Relaxed structures: NiS

A uniaxial stress strained NiS along [1-100]. Positive strain is tensile. The atoms and the rest of the lattice relaxed, so that the only stress is the imposed one.

NiS (P63/mmc), -0.8% uniaxial strain along [1-100], relaxed in PBEsol (our DFT code):
{"group": "Cmcm", "cell": {"a": 3.424, "b": 5.852, "c": 5.081}, "sites": [["Ni", "4a", 0, 0, 0], ["S", "4c", 0, 0.3335, 0.25]]}

NiS (P63/mmc), -0.8% uniaxial strain along [1-100], relaxed in LDA (VASP):
{"group": "Cmcm", "cell": {"a": 3.404, "b": 5.818, "c": 5.024}, "sites": [["Ni", "4a", 0, 0, 0], ["S", "4c", 0, 0.3336, 0.25]]}

NiS (P63/mmc), -0.8% uniaxial strain along [1-100], relaxed in r2SCAN (our DFT code):
{"group": "Cmcm", "cell": {"a": 3.435, "b": 5.867, "c": 5.222}, "sites": [["Ni", "4a", 0, 0, 0], ["S", "4c", 0, 0.3331, 0.25]]}

NiS (P63/mmc), -1.6% uniaxial strain along [1-100], relaxed in PBEsol (our DFT code):
{"group": "Cmcm", "cell": {"a": 3.443, "b": 5.805, "c": 5.087}, "sites": [["Ni", "4a", 0, 0, 0], ["S", "4c", 0, 0.3338, 0.25]]}

NiS (P63/mmc), -1.6% uniaxial strain along [1-100], relaxed in LDA (VASP):
{"group": "Cmcm", "cell": {"a": 3.422, "b": 5.771, "c": 5.031}, "sites": [["Ni", "4a", 0, 0, 0], ["S", "4c", 0, 0.3339, 0.25]]}

NiS (P63/mmc), -1.6% uniaxial strain along [1-100], relaxed in r2SCAN (our DFT code):
{"group": "Cmcm", "cell": {"a": 3.454, "b": 5.82, "c": 5.228}, "sites": [["Ni", "4a", 0, 0, 0], ["S", "4c", 0, 0.333, 0.25]]}

NiS (P63/mmc), -2.4% uniaxial strain along [1-100], relaxed in PBEsol (our DFT code):
{"group": "Cmcm", "cell": {"a": 3.461, "b": 5.757, "c": 5.095}, "sites": [["Ni", "4a", 0, 0, 0], ["S", "4c", 0, 0.3343, 0.25]]}

NiS (P63/mmc), -2.4% uniaxial strain along [1-100], relaxed in LDA (VASP):
{"group": "Cmcm", "cell": {"a": 3.439, "b": 5.724, "c": 5.04}, "sites": [["Ni", "4a", 0, 0, 0], ["S", "4c", 0, 0.3344, 0.25]]}

NiS (P63/mmc), -2.4% uniaxial strain along [1-100], relaxed in r2SCAN (our DFT code):
{"group": "Cmcm", "cell": {"a": 3.474, "b": 5.772, "c": 5.235}, "sites": [["Ni", "4a", 0, 0, 0], ["S", "4c", 0, 0.3331, 0.25]]}

NiS (P63/mmc), -2.4% uniaxial strain along [1-100], other dimensions held, relaxed in PBEsol (our DFT code):
{"group": "Cmcm", "cell": {"a": 3.406, "b": 5.757, "c": 5.074}, "sites": [["Ni", "4a", 0, 0, 0], ["S", "4c", 0, 0.3341, 0.25]]}

NiS (P63/mmc), -2.4% uniaxial strain along [1-100], other dimensions held, relaxed in LDA (VASP):
{"group": "Cmcm", "cell": {"a": 3.386, "b": 5.724, "c": 5.017}, "sites": [["Ni", "4a", 0, 0, 0], ["S", "4c", 0, 0.3342, 0.25]]}

NiS (P63/mmc), -2.4% uniaxial strain along [1-100], other dimensions held, relaxed in r2SCAN (our DFT code):
{"group": "Cmcm", "cell": {"a": 3.415, "b": 5.772, "c": 5.216}, "sites": [["Ni", "4a", 0, 0, 0], ["S", "4c", 0, 0.3334, 0.25]]}
